Relaxed structures from a DFT study of interstitial F in MoSi2 (P6222)

They can include metastable forms and reference structures, such as a clean host or a free molecule. Learned potentials proposed many of the starting structures, and made any amorphous part.

A periodic cell (FMo24Si48, charge -1), relaxed in r2SCAN:
73
Lattice="0 -7.9397 -6.5772 0 -7.9397 6.5772 -9.1679 0 -6.5772" pbc="T T T"
Si -7.983 -8.525 -10.969
Mo -8.15 -5.904 -10.732
Mo -8.01 -9.919 -8.778
Mo -5.7 -5.957 -8.755
Si -5.697 -8.61 -8.733
Si -8.079 -7.294 -8.73
Si -8.005 -4.583 -8.715
Si -6.82 -12.794 -6.961
Mo -9.148 -11.903 -6.588
Si -4.557 -9.235 -6.564
Mo -6.865 -7.933 -6.564
Mo -2.276 -7.941 -6.569
Si -9.16 -6.647 -6.559
Si -4.555 -6.641 -6.58
Si -6.869 -5.268 -6.571
Mo -4.566 -3.973 -6.568
Si -6.838 -2.675 -6.602
Si -9.137 -1.318 -6.558
Mo -4.559 -11.865 -6.543
Si -6.87 -10.475 -6.528
Mo -9.152 -3.969 -6.547
F -6.847 -14.054 -5.827
Si -7.988 -11.3 -4.372
Si -3.39 -11.253 -4.375
Mo -5.701 -9.884 -4.375
Mo -1.132 -9.928 -4.38
Si -8.032 -8.596 -4.362
Si -3.426 -8.584 -4.372
Si -5.693 -7.289 -4.391
Si -1.133 -7.275 -4.355
Mo -8.008 -5.966 -4.392
Mo -3.42 -5.955 -4.404
Si -5.722 -4.623 -4.383
Si -7.975 -3.28 -4.416
Si -3.405 -3.332 -4.373
Mo -5.694 -2.017 -4.361
Si -5.632 -15.327 -4.294
Si -5.706 -12.491 -4.305
Si -1.148 -4.629 -4.329
Si -8.1 -4.599 -2.321
Si -3.446 -15.24 -2.194
Mo -1.142 -13.9 -2.211
Si -3.405 -12.575 -2.191
Si -5.734 -11.256 -2.184
Si -1.177 -11.251 -2.185
Mo -8.039 -9.954 -2.223
Mo -3.402 -9.945 -2.202
Si -5.657 -8.614 -2.212
Si -1.116 -8.597 -2.185
Si -8.022 -7.301 -2.163
Si -3.424 -7.288 -2.187
Mo -5.677 -5.955 -2.219
Si -3.405 -4.635 -2.175
Si -5.717 -3.292 -2.204
Si -1.159 -3.32 -2.178
Mo -3.42 -1.987 -2.177
Mo -1.209 -5.966 -2.11
Mo -6.813 -8.159 -0.099
Si -0.033 -14.583 0.005
Si -2.279 -13.201 0.008
Si -2.276 -10.611 0.011
Si -4.563 -9.292 -0.008
Si -0.006 -9.244 0.005
Mo -2.272 -7.973 0.023
Si -4.525 -6.709 -0.02
Si -2.302 -5.252 0.022
Si -2.257 -2.657 0.003
Mo -1.14 -9.938 2.187
Si -3.422 -8.624 2.195
Si -1.123 -7.307 2.197
Mo -3.425 -5.974 2.183
Si -1.158 -4.623 2.196
Si -1.099 -8.605 4.399

A periodic cell (FMo24Si48, charge +1), relaxed in r2SCAN:
73
Lattice="0 -7.9397 -6.5772 0 -7.9397 6.5772 -9.1679 0 -6.5772" pbc="T T T"
Si -8.052 -8.597 -10.991
Mo -8.03 -9.933 -8.778
Si -5.7 -8.605 -8.771
Si -8.048 -7.303 -8.784
Mo -5.727 -5.949 -8.779
Si -7.996 -4.627 -8.773
Si -6.858 -10.609 -6.594
Si -4.59 -9.236 -6.587
Mo -6.862 -7.942 -6.598
Mo -2.291 -7.927 -6.561
Si -9.157 -6.652 -6.597
Si -4.586 -6.653 -6.584
Si -6.873 -5.261 -6.602
Si -6.849 -2.669 -6.554
Si -6.839 -13.175 -6.546
Si -8.028 -8.669 -4.491
Mo -8.017 -5.925 -4.455
Mo -8.013 -13.882 -4.38
Si -5.728 -12.561 -4.381
Si -7.993 -11.267 -4.38
Si -3.424 -11.247 -4.404
Mo -5.727 -9.921 -4.399
Mo -1.149 -9.934 -4.376
Si -3.473 -8.592 -4.388
Si -5.715 -7.291 -4.391
Mo -3.448 -5.941 -4.387
Si -5.739 -4.613 -4.391
Si -1.191 -4.595 -4.367
Si -8.001 -3.325 -4.376
Si -3.437 -3.305 -4.379
Mo -5.698 -2.007 -4.362
Si -5.658 -15.249 -4.348
Si -1.16 -7.348 -4.302
Si -8.056 -7.337 -2.51
Mo -1.206 -13.856 -2.265
Si -3.453 -15.225 -2.205
Si -3.44 -12.542 -2.246
Si -5.754 -11.254 -2.199
Si -1.181 -11.266 -2.209
Mo -8.008 -9.918 -2.196
Mo -3.443 -9.925 -2.203
Si -5.737 -8.586 -2.171
Si -1.126 -8.617 -2.173
Si -3.468 -7.296 -2.196
Mo -5.75 -5.985 -2.196
Mo -1.143 -5.955 -2.202
Si -8.017 -4.665 -2.176
Si -3.398 -4.613 -2.197
Si -5.766 -3.342 -2.195
Si -1.162 -3.303 -2.19
Mo -3.421 -1.977 -2.177
F -8.323 -7.144 -0.702
Si -2.422 -13.134 -0.077
Mo -4.589 -11.894 -0.009
Mo -0.009 -11.879 0.017
Si -2.276 -10.589 -0.001
Si -4.541 -9.267 0
Si -0.016 -9.238 -0.029
Mo -2.273 -7.943 -0.007
Si -4.543 -6.657 0.006
Si -2.291 -5.273 -0.014
Mo -4.577 -3.976 -0.017
Mo 0.001 -3.973 -0.008
Si -2.29 -2.677 -0.002
Si -0.04 -1.427 0.013
Mo -6.698 -8.031 0.13
Si -0.383 -14.286 0.264
Mo -1.14 -9.913 2.186
Si -3.426 -8.593 2.199
Si -1.132 -7.289 2.186
Mo -3.444 -5.947 2.171
Si -1.177 -4.612 2.168
Si -1.102 -8.569 4.407

A periodic cell (FMo24Si48, atomic moments summing to 0.8 μB), relaxed in r2SCAN:
73
Lattice="0 -7.9397 -6.5772 0 -7.9397 6.5772 -9.1679 0 -6.5772" pbc="T T T"
Si -8.049 -8.594 -10.995
Mo -8.033 -9.929 -8.783
Si -5.696 -8.603 -8.771
Si -8.048 -7.302 -8.787
Mo -5.728 -5.95 -8.779
Si -8.001 -4.626 -8.776
Si -6.861 -10.608 -6.595
Si -4.59 -9.237 -6.586
Mo -6.863 -7.942 -6.602
Mo -2.297 -7.923 -6.563
Si -9.158 -6.651 -6.599
Si -4.588 -6.654 -6.582
Si -6.874 -5.255 -6.6
Si -6.842 -2.665 -6.556
Si -6.838 -13.18 -6.547
Si -8.033 -8.666 -4.493
Mo -8.019 -5.93 -4.455
Mo -8.029 -13.875 -4.378
Si -5.733 -12.56 -4.379
Si -7.995 -11.268 -4.384
Si -3.426 -11.246 -4.404
Mo -5.737 -9.919 -4.402
Mo -1.151 -9.931 -4.382
Si -3.475 -8.59 -4.386
Si -5.718 -7.295 -4.389
Mo -3.446 -5.944 -4.388
Si -5.738 -4.616 -4.384
Si -1.189 -4.598 -4.366
Si -7.995 -3.323 -4.379
Si -3.434 -3.31 -4.377
Si -5.652 -15.247 -4.348
Si -1.16 -7.341 -4.311
Mo -5.677 -2.025 -4.337
Si -8.047 -7.345 -2.503
Mo -1.21 -13.853 -2.27
Si -3.453 -15.223 -2.206
Si -3.441 -12.54 -2.246
Si -1.182 -11.261 -2.213
Si -5.761 -11.249 -2.199
Mo -8.026 -9.923 -2.212
Mo -3.441 -9.925 -2.209
Si -1.128 -8.613 -2.179
Si -3.476 -7.297 -2.19
Mo -5.744 -5.971 -2.202
Mo -1.149 -5.957 -2.199
Si -8.018 -4.661 -2.179
Si -3.406 -4.617 -2.193
Si -5.766 -3.342 -2.19
Si -1.165 -3.301 -2.193
Mo -3.414 -1.977 -2.17
Si -5.744 -8.585 -2.148
F -8.312 -7.132 -0.706
Si -2.421 -13.135 -0.075
Mo -4.59 -11.899 -0.009
Mo -0.007 -11.877 0.015
Si -2.277 -10.591 -0.009
Si -4.541 -9.274 0.011
Si -0.017 -9.237 -0.033
Mo -2.27 -7.945 -0.01
Si -4.554 -6.664 0.012
Si -2.296 -5.272 -0.014
Mo -4.578 -3.97 -0.008
Mo 0 -3.971 -0.007
Si -2.286 -2.676 -0.001
Si -0.029 -1.412 0.012
Si -0.377 -14.288 0.249
Mo -6.663 -8.074 0.152
Mo -1.144 -9.915 2.18
Si -3.422 -8.597 2.201
Si -1.135 -7.289 2.183
Mo -3.442 -5.943 2.171
Si -1.176 -4.611 2.166
Si -1.102 -8.565 4.403

A periodic cell (FMo24Si48, charge -1), relaxed in r2SCAN:
73
Lattice="0 -7.9397 -6.5772 0 -7.9397 6.5772 -9.1679 0 -6.5772" pbc="T T T"
Si -8.018 -8.593 -10.931
Mo -8.01 -9.911 -8.729
Si -5.694 -8.6 -8.734
Si -8.028 -7.303 -8.744
Mo -5.71 -5.956 -8.733
Si -7.964 -4.623 -8.725
Si -6.864 -13.211 -6.567
Mo -9.148 -11.939 -6.552
Si -6.842 -10.628 -6.565
Si -4.56 -9.258 -6.552
Mo -6.843 -7.977 -6.562
Si -9.116 -6.59 -6.614
Si -6.825 -5.233 -6.557
Mo -9.145 -3.914 -6.596
Si -6.837 -2.651 -6.555
Si -9.14 -1.308 -6.55
Si -9.145 -14.592 -6.55
Mo -4.554 -11.914 -6.542
Mo -2.269 -7.967 -6.534
Si -4.564 -6.656 -6.538
Si -7.904 -8.906 -4.453
Si -5.713 -15.213 -4.356
Mo -8.001 -13.905 -4.357
Si -5.726 -12.57 -4.357
Si -7.997 -11.358 -4.354
Si -3.366 -11.272 -4.363
Mo -5.67 -9.959 -4.365
Mo -1.115 -9.938 -4.357
Si -3.446 -8.592 -4.358
F -9.012 -7.468 -4.373
Si -5.742 -7.252 -4.364
Si -1.107 -7.312 -4.358
Mo -3.429 -5.962 -4.374
Mo -7.843 -5.698 -4.393
Si -1.163 -4.654 -4.367
Si -5.709 -4.57 -4.357
Si -7.964 -3.279 -4.363
Si -3.412 -3.348 -4.359
Mo -5.713 -1.945 -4.371
Si -3.401 -12.563 -2.167
Si -5.724 -11.258 -2.167
Si -1.153 -11.273 -2.171
Mo -7.976 -9.908 -2.197
Mo -3.409 -9.92 -2.176
Si -5.688 -8.566 -2.191
Si -1.102 -8.598 -2.162
Si -3.439 -7.287 -2.17
Mo -1.137 -5.963 -2.185
Si -7.98 -4.598 -2.183
Si -3.401 -4.638 -2.154
Si -5.728 -3.308 -2.174
Si -1.177 -3.345 -2.173
Mo -3.44 -2.001 -2.164
Si -3.467 -15.242 -2.134
Mo -1.189 -13.918 -2.117
Si -7.986 -7.248 -2.134
Mo -5.67 -5.942 -2.147
Si -2.297 -13.215 0.021
Mo -4.549 -11.885 0.011
Si -2.267 -10.632 0.012
Si -4.581 -9.239 -0.02
Si -0.009 -9.238 0.034
Mo -6.848 -7.931 0.026
Mo -2.268 -7.931 0.035
Si -4.549 -6.638 0.02
Si -2.253 -5.268 0.043
Si -2.254 -2.671 0.026
Mo -1.179 -10.015 2.218
Si -3.556 -8.68 2.181
Mo -3.456 -5.949 2.216
Si -1.065 -4.655 2.229
Si -1.556 -7.452 2.399
Si -1.089 -8.636 4.45

A periodic cell (FMo24Si48, charge -1), relaxed in r2SCAN:
73
Lattice="0 -7.9397 -6.5772 0 -7.9397 6.5772 -9.1679 0 -6.5772" pbc="T T T"
Si -7.993 -8.56 -10.908
Mo -8.013 -9.913 -8.752
Si -5.701 -8.557 -8.743
Si -8.047 -7.302 -8.736
Mo -5.623 -5.896 -8.659
Si -7.93 -4.571 -8.705
Si -9.08 -14.643 -6.932
Mo -4.582 -11.889 -6.559
Si -4.603 -9.24 -6.593
Mo -2.34 -7.975 -6.608
Mo -6.881 -7.929 -6.561
Si -9.152 -6.614 -6.568
Mo -9.161 -3.939 -6.557
Si -6.867 -2.626 -6.551
Si -6.939 -13.212 -6.496
Si -6.878 -10.613 -6.548
Si -4.555 -6.644 -6.544
Si -6.859 -5.235 -6.546
Mo -4.578 -3.911 -6.522
F -0.316 -6.468 -5.246
Si -8.008 -11.31 -4.364
Si -3.413 -11.249 -4.364
Mo -5.734 -9.902 -4.367
Mo -1.156 -9.907 -4.374
Si -8.035 -8.612 -4.406
Si -3.54 -8.614 -4.413
Si -5.726 -7.256 -4.374
Mo -8.019 -5.921 -4.395
Mo -3.463 -5.93 -4.357
Si -5.755 -4.579 -4.356
Si -8.001 -3.285 -4.364
Si -3.432 -3.276 -4.367
Mo -5.731 -1.94 -4.366
Si -5.673 -15.187 -4.309
Si -5.704 -12.557 -4.33
Si -1.225 -4.502 -4.336
Si -1.412 -7.434 -4.179
Mo -7.763 -13.873 -4.142
Si -7.945 -7.318 -2.32
Si -3.468 -15.197 -2.176
Mo -1.173 -13.857 -2.227
Si -3.425 -12.541 -2.152
Si -5.732 -11.221 -2.16
Si -1.185 -11.236 -2.189
Mo -8.015 -9.894 -2.181
Mo -3.448 -9.891 -2.182
Si -5.689 -8.577 -2.163
Si -3.476 -7.265 -2.174
Mo -5.742 -5.928 -2.18
Mo -1.152 -5.935 -2.187
Si -7.994 -4.594 -2.174
Si -3.423 -4.584 -2.176
Si -5.757 -3.296 -2.165
Si -1.156 -3.286 -2.158
Mo -3.454 -1.981 -2.193
Si -1.098 -8.619 -2.103
Si -2.299 -13.173 0.018
Mo -0.043 -11.835 -0.031
Si -2.294 -10.578 0.011
Si -4.583 -9.214 0.031
Si 0 -9.237 0.025
Mo -6.872 -7.916 0.013
Mo -2.289 -7.916 0.02
Si -4.581 -6.613 0.021
Si -2.301 -5.247 0.002
Si -2.291 -2.647 0.001
Si -0.009 -1.248 0.039
Mo -1.154 -9.883 2.207
Si -3.448 -8.559 2.216
Si -1.125 -7.266 2.198
Mo -3.43 -5.928 2.189
Si -1.165 -4.589 2.188
Si -1.126 -8.584 4.4

A periodic cell (FMo54Si108, charge -1), relaxed in r2SCAN:
163
Lattice="0 0 13.1544 13.7519 0 0 6.876 11.9095 0" pbc="T T T"
Mo 11.454 0.004 0.003
Si 9.169 1.3 0.006
Si 13.685 1.292 0.019
Si 6.876 2.676 0.002
Si 11.456 2.679 0.017
Mo 4.606 4.016 0.015
Mo 9.167 3.967 0.003
Si 6.886 5.281 -0.001
Si 11.452 5.268 0.015
Si 9.168 6.633 0.003
Si 13.737 6.645 -0.001
Si 4.602 6.654 0.005
Mo 6.881 7.933 0.007
Mo 16.048 7.957 0.002
Si 13.756 9.24 0.002
Si 18.349 9.248 0.003
Si 6.902 10.586 0.015
Si 16.049 10.614 0.006
Si 16.031 5.414 0.054
F 2.284 1.854 0.722
Si 8.038 0.648 2.195
Si 12.604 0.661 2.234
Mo 5.739 1.97 2.179
Mo 10.303 1.987 2.196
Si 7.998 3.314 2.198
Si 12.583 3.312 2.247
Si 5.766 4.629 2.201
Si 10.328 4.614 2.206
Si 14.926 4.596 2.21
Mo 8.024 5.953 2.2
Mo 12.604 5.951 2.199
Mo 17.202 6 2.212
Si 5.718 7.304 2.203
Si 10.296 7.281 2.198
Si 14.88 7.289 2.204
Si 8.055 8.6 2.19
Si 12.624 8.581 2.203
Si 17.219 8.608 2.2
Mo 10.345 9.881 2.224
Mo 14.902 9.922 2.195
Mo 19.48 9.924 2.2
Si 12.609 11.231 2.192
Si 8.035 11.313 2.179
Si 17.173 11.266 2.205
Si 3.53 0.546 2.267
Si 3.449 3.406 2.27
Mo 14.75 2.047 2.414
Si 1.075 0.639 4.418
Si 5.711 0.644 4.382
Si 10.29 0.657 4.407
Mo 3.453 1.99 4.387
Mo 8.015 1.983 4.391
Si 5.743 3.314 4.386
Si 10.319 3.312 4.404
Si 14.899 3.356 4.438
Si 3.422 4.646 4.405
Si 8.001 4.62 4.391
Si 12.565 4.618 4.404
Mo 5.735 5.958 4.389
Mo 10.306 5.952 4.392
Mo 14.892 5.967 4.397
Si 8.038 7.295 4.385
Si 12.623 7.287 4.393
Si 17.21 7.306 4.396
Si 5.71 8.596 4.39
Si 10.29 8.577 4.393
Si 14.876 8.592 4.392
Mo 8.015 9.924 4.387
Mo 12.616 9.92 4.401
Mo 17.182 9.929 4.392
Si 10.328 11.237 4.414
Si 14.916 11.258 4.392
Si 19.483 11.254 4.402
Mo 12.527 1.975 4.464
Si 4.583 1.3 6.57
Si 9.159 1.295 6.586
Si 13.732 1.289 6.592
Si 2.289 2.666 6.579
Si 6.873 2.67 6.578
Si 11.434 2.672 6.599
Mo 4.58 3.975 6.584
Mo 9.155 3.972 6.59
Mo 13.745 3.977 6.595
Si 6.872 5.27 6.578
Si 11.448 5.271 6.586
Si 16.044 5.281 6.576
Si 4.586 6.643 6.579
Si 9.16 6.637 6.578
Si 13.746 6.64 6.582
Mo 6.873 7.938 6.58
Mo 11.457 7.933 6.581
Mo 16.042 7.941 6.584
Si 9.162 9.237 6.576
Si 13.752 9.238 6.58
Si 18.33 9.244 6.582
Si 6.87 10.602 6.587
Si 11.461 10.605 6.582
Si 16.04 10.61 6.585
Mo 9.16 11.907 6.582
Mo 13.749 11.906 6.58
Mo 18.318 11.888 6.61
Si 14.924 4.641 8.742
Si 3.462 0.636 8.755
Si 8.038 0.647 8.771
Si 12.621 0.635 8.777
Mo 1.145 1.976 8.764
Mo 5.741 1.979 8.759
Mo 10.305 1.984 8.781
Si 3.423 3.32 8.764
Si 7.998 3.314 8.774
Si 12.571 3.321 8.768
Si 5.754 4.618 8.766
Si 10.323 4.617 8.777
Mo 8.019 5.948 8.771
Mo 12.6 5.953 8.774
Mo 17.19 5.96 8.763
Si 5.708 7.293 8.77
Si 10.291 7.28 8.768
Si 14.877 7.295 8.771
Si 8.038 8.575 8.762
Si 12.626 8.582 8.764
Si 17.211 8.593 8.77
Mo 10.318 9.914 8.763
Mo 14.902 9.921 8.77
Mo 19.468 9.918 8.764
Si 7.994 11.257 8.782
Si 12.592 11.251 8.766
Si 17.165 11.252 8.779
Si 14.8 3.336 10.843
Mo 3.478 1.986 10.929
Si 3.448 4.656 10.936
Mo 7.993 9.884 10.917
Mo 12.622 9.905 10.947
Si 10.361 11.218 10.931
Si 1.139 0.636 10.996
Si 5.728 0.639 10.953
Si 10.289 0.643 10.966
Mo 8.019 1.984 10.97
Mo 12.596 1.982 10.95
Si 5.756 3.315 10.957
Si 10.329 3.313 10.969
Si 8.003 4.619 10.963
Si 12.558 4.631 10.969
Mo 10.312 5.947 10.965
Mo 5.728 5.957 10.954
Mo 14.904 5.96 10.951
Si 8.041 7.29 10.957
Si 12.628 7.29 10.954
Si 17.214 7.301 10.96
Si 5.721 8.592 10.957
Si 10.291 8.568 10.952
Si 14.881 8.59 10.96
Mo 17.191 9.924 10.972
Si 14.923 11.253 10.962
Si 19.511 11.25 10.972
Si 2.348 3.102 12.767
Si 4.617 1.236 13.134
Mo 13.75 3.99 13.139
Si 9.183 9.222 13.134
Si 11.472 10.554 13.143
Mo 9.223 11.683 13.062
Mo 13.767 11.895 13.148
Mo 11.465 7.925 13.151

A periodic cell (FMo54Si108, charge +1), relaxed in r2SCAN:
163
Lattice="0 0 13.1544 13.7519 0 0 6.876 11.9095 0" pbc="T T T"
Mo 11.458 0.005 0.005
Si 4.624 1.281 0.025
Si 9.157 1.289 0.003
Si 2.339 2.718 0.046
Si 6.878 2.667 0.005
Mo 13.739 4.002 0.014
Si 6.87 5.263 0.004
Si 16.05 5.277 0.003
Si 4.585 6.633 0.005
Si 9.171 6.637 0.007
Si 13.749 6.655 0.005
Mo 6.877 7.924 0.004
Mo 16.047 7.937 0.003
Si 9.198 9.228 0.03
Si 13.765 9.234 0.005
Si 18.32 9.222 0.012
Si 6.837 10.457 0.021
Si 11.514 10.576 0.007
Mo 13.771 11.903 -0.001
Mo 9.345 11.812 0.134
Si 13.358 1.601 0.258
Si 3.517 0.618 2.239
Si 8.048 0.647 2.203
Mo 1.154 1.991 2.207
Mo 5.751 1.979 2.208
Mo 10.312 1.99 2.194
Si 3.436 3.32 2.215
Si 8.005 3.317 2.2
Si 12.56 3.339 2.215
Si 5.756 4.614 2.199
Si 10.325 4.625 2.192
Si 14.929 4.629 2.198
Mo 3.443 5.951 2.197
Mo 8.021 5.951 2.198
Mo 12.603 5.958 2.2
Si 5.709 7.273 2.202
Si 10.303 7.288 2.202
Si 14.879 7.289 2.2
Si 8.051 8.576 2.207
Si 12.629 8.587 2.204
Si 17.207 8.579 2.206
Mo 5.725 9.901 2.217
Mo 10.351 9.896 2.224
Mo 14.907 9.919 2.198
Si 7.987 11.245 2.173
Si 12.621 11.246 2.209
Si 17.159 11.248 2.196
Si 12.602 0.587 2.274
Si 1.125 0.635 4.382
Si 5.719 0.642 4.398
Si 10.289 0.646 4.39
Mo 3.444 1.983 4.386
Mo 8.025 1.981 4.39
Mo 12.601 1.98 4.384
Si 5.756 3.318 4.394
Si 10.327 3.32 4.385
Si 14.915 3.321 4.381
Si 3.419 4.62 4.393
Si 8.001 4.618 4.389
Si 12.584 4.625 4.393
Mo 5.729 5.949 4.39
Mo 10.31 5.949 4.386
Mo 14.901 5.954 4.385
Si 8.04 7.282 4.393
Si 12.629 7.289 4.39
Si 17.208 7.283 4.394
Si 5.704 8.572 4.394
Si 10.297 8.576 4.397
Si 14.88 8.585 4.394
Mo 8.02 9.917 4.384
Mo 12.621 9.921 4.404
Mo 17.186 9.919 4.394
Si 10.343 11.243 4.395
Si 19.496 11.234 4.414
Si 14.917 11.252 4.396
Mo 6.873 -0.001 6.587
Si 4.585 1.298 6.582
Si 9.159 1.293 6.577
Si 13.745 1.293 6.566
Si 2.295 2.679 6.559
Si 6.873 2.665 6.584
Si 11.451 2.67 6.569
Mo 4.585 3.97 6.578
Mo 9.161 3.973 6.572
Mo 13.746 3.977 6.565
Si 6.875 5.266 6.582
Si 11.458 5.274 6.573
Si 16.042 5.271 6.584
Si 4.583 6.633 6.584
Si 9.165 6.632 6.579
Si 13.752 6.637 6.579
Mo 6.875 7.935 6.579
Mo 11.459 7.936 6.579
Mo 16.047 7.933 6.585
Si 9.169 9.232 6.574
Si 13.756 9.235 6.585
Si 18.331 9.232 6.588
Si 6.86 10.591 6.557
Si 11.464 10.606 6.584
Si 16.04 10.605 6.584
Mo 9.173 11.903 6.561
Mo 18.333 11.903 6.574
Mo 10.284 1.991 8.744
Mo 14.901 2.01 8.716
Si 12.562 3.339 8.742
Si 8.009 11.18 8.668
Si 3.455 0.643 8.77
Si 8.039 0.649 8.769
Si 12.61 0.646 8.762
Mo 5.72 1.986 8.782
Si 3.419 3.322 8.763
Si 7.997 3.319 8.765
Si 5.744 4.619 8.774
Si 10.324 4.635 8.751
Si 14.91 4.619 8.774
Mo 3.436 5.951 8.782
Mo 8.013 5.956 8.774
Mo 12.603 5.96 8.768
Si 5.707 7.287 8.774
Si 10.292 7.292 8.768
Si 14.878 7.286 8.775
Si 8.038 8.572 8.776
Si 12.629 8.585 8.77
Si 17.207 8.587 8.778
Mo 5.732 9.924 8.773
Mo 10.31 9.923 8.773
Mo 14.902 9.92 8.775
Si 12.585 11.26 8.776
Si 17.166 11.258 8.77
Si 1.109 0.598 10.663
Si 10.29 0.657 10.943
Mo 12.538 2.026 10.888
Si 10.298 3.337 10.907
Si 12.574 4.623 10.947
Si 5.706 0.638 10.965
Mo 3.415 1.954 10.979
Mo 8.018 1.984 10.964
Si 5.756 3.318 10.965
Si 14.898 3.286 10.981
Si 3.402 4.602 10.964
Si 7.99 4.622 10.958
Mo 14.893 5.947 10.969
Mo 5.727 5.954 10.969
Mo 10.304 5.96 10.957
Si 8.043 7.28 10.971
Si 12.627 7.288 10.959
Si 17.211 7.286 10.967
Si 5.708 8.593 10.963
Si 10.301 8.584 10.961
Si 14.88 8.586 10.962
Mo 8.03 9.927 10.967
Mo 12.613 9.915 10.959
Mo 17.194 9.928 10.971
Si 10.302 11.26 10.986
Si 14.921 11.259 10.959
Si 19.524 11.28 10.985
F 0.836 0.805 12.466
Si 11.327 2.747 13.076
Mo 11.465 7.937 13.149
Mo 4.59 3.958 13.152
Mo 9.15 3.98 13.152
Si 11.457 5.297 13.151
Si 16.041 10.602 13.152

A periodic cell (FMo54Si108, atomic moments summing to 0.8 μB), relaxed in r2SCAN:
163
Lattice="0 0 13.1544 13.7519 0 0 6.876 11.9095 0" pbc="T T T"
Mo 11.455 0.008 0.003
Si 4.608 1.274 0.024
Si 9.157 1.289 0.001
Si 2.341 2.718 0.039
Si 6.875 2.664 0.002
Mo 4.591 3.964 0
Mo 13.741 4.004 0.012
Si 6.872 5.264 0.004
Si 16.051 5.278 0.001
Si 4.588 6.635 0.003
Si 9.172 6.637 0.007
Si 13.753 6.655 0.004
Mo 6.879 7.926 0.005
Mo 16.051 7.937 0
Si 9.207 9.23 0.031
Si 13.765 9.235 0.003
Si 18.327 9.227 0.008
Si 6.851 10.476 0.021
Si 11.514 10.568 0.019
Mo 13.775 11.901 0
Si 13.371 1.593 0.245
Mo 9.378 11.759 0.154
Si 3.529 0.613 2.239
Si 8.049 0.647 2.202
Mo 5.757 1.98 2.208
Mo 10.311 1.99 2.194
Mo 14.898 1.997 2.205
Si 3.435 3.315 2.212
Si 8.006 3.316 2.199
Si 12.564 3.335 2.214
Si 5.756 4.612 2.197
Si 10.327 4.623 2.192
Si 14.93 4.629 2.196
Mo 8.022 5.949 2.197
Mo 3.444 5.951 2.196
Mo 12.607 5.956 2.2
Si 5.712 7.274 2.2
Si 10.307 7.285 2.205
Si 14.883 7.288 2.199
Si 8.06 8.576 2.204
Si 12.632 8.585 2.208
Si 17.211 8.579 2.202
Mo 5.724 9.901 2.215
Mo 14.911 9.917 2.197
Si 7.992 11.246 2.166
Si 12.626 11.241 2.211
Si 17.161 11.248 2.194
Si 12.605 0.589 2.267
Mo 10.373 9.877 2.25
Si 1.128 0.634 4.376
Si 5.723 0.642 4.398
Si 10.291 0.645 4.388
Mo 3.446 1.981 4.386
Mo 8.027 1.98 4.391
Mo 12.6 1.978 4.386
Si 5.757 3.317 4.392
Si 10.329 3.318 4.384
Si 14.917 3.319 4.38
Si 3.421 4.619 4.39
Si 8.002 4.616 4.388
Si 12.585 4.622 4.391
Mo 5.731 5.948 4.389
Mo 10.312 5.944 4.389
Mo 14.904 5.953 4.385
Si 8.042 7.28 4.39
Si 12.632 7.287 4.39
Si 17.21 7.282 4.391
Si 5.707 8.573 4.392
Si 10.297 8.568 4.401
Si 14.883 8.584 4.393
Mo 8.02 9.917 4.382
Mo 12.633 9.919 4.412
Mo 17.189 9.918 4.394
Si 10.351 11.243 4.396
Si 19.498 11.235 4.41
Si 14.918 11.25 4.396
Si 4.587 1.297 6.583
Si 9.161 1.292 6.576
Si 13.747 1.291 6.564
Si 2.298 2.677 6.561
Si 6.875 2.664 6.582
Si 11.452 2.67 6.569
Mo 4.586 3.969 6.578
Mo 9.162 3.973 6.572
Mo 13.748 3.976 6.565
Si 6.876 5.265 6.581
Si 11.46 5.271 6.573
Si 16.044 5.27 6.582
Si 4.585 6.632 6.582
Si 9.167 6.631 6.579
Si 13.755 6.636 6.578
Mo 6.877 7.933 6.577
Mo 11.461 7.934 6.579
Mo 16.049 7.932 6.583
Si 9.171 9.232 6.573
Si 13.76 9.232 6.586
Si 18.333 9.23 6.585
Si 6.862 10.591 6.554
Si 11.468 10.606 6.585
Si 16.043 10.605 6.582
Mo 9.175 11.902 6.558
Mo 13.753 11.907 6.588
Mo 18.334 11.903 6.571
Mo 10.283 1.993 8.742
Mo 14.899 2.008 8.716
Si 12.564 3.34 8.741
Si 8.008 11.18 8.667
Si 3.457 0.641 8.771
Si 8.039 0.65 8.768
Si 12.61 0.647 8.761
Mo 5.727 1.985 8.777
Si 3.419 3.321 8.767
Si 7.997 3.318 8.764
Si 5.746 4.617 8.774
Si 10.324 4.635 8.752
Si 14.912 4.62 8.773
Mo 3.438 5.953 8.778
Mo 8.016 5.954 8.773
Mo 12.604 5.96 8.766
Si 5.707 7.287 8.772
Si 10.294 7.293 8.769
Si 14.879 7.287 8.773
Si 8.041 8.569 8.774
Si 12.63 8.587 8.769
Si 17.208 8.588 8.776
Mo 5.73 9.924 8.766
Mo 10.31 9.924 8.77
Mo 14.905 9.92 8.772
Si 12.584 11.259 8.777
Si 17.167 11.258 8.767
Si 1.117 0.591 10.666
Si 10.29 0.658 10.941
Mo 12.534 2.029 10.884
Si 10.3 3.336 10.909
Si 12.574 4.624 10.944
Si 5.701 0.639 10.969
Mo 3.422 1.979 10.961
Mo 8.018 1.985 10.962
Si 5.75 3.317 10.964
Si 14.901 3.294 10.976
Si 3.405 4.608 10.961
Si 7.99 4.621 10.958
Mo 5.728 5.954 10.967
Mo 10.305 5.961 10.957
Mo 14.893 5.952 10.965
Si 8.044 7.282 10.969
Si 12.627 7.29 10.957
Si 17.212 7.288 10.965
Si 5.712 8.597 10.96
Si 10.298 8.588 10.963
Si 14.88 8.588 10.961
Mo 8.017 9.921 10.954
Mo 12.616 9.916 10.954
Mo 17.194 9.929 10.967
Si 10.301 11.265 11.004
Si 14.919 11.259 10.957
Si 19.524 11.283 10.982
F 0.85 0.833 12.449
Si 11.332 2.743 13.08
Si 11.459 5.295 13.15
Mo 9.151 3.979 13.151
Mo 11.47 7.931 13.151
Si 16.042 10.603 13.15
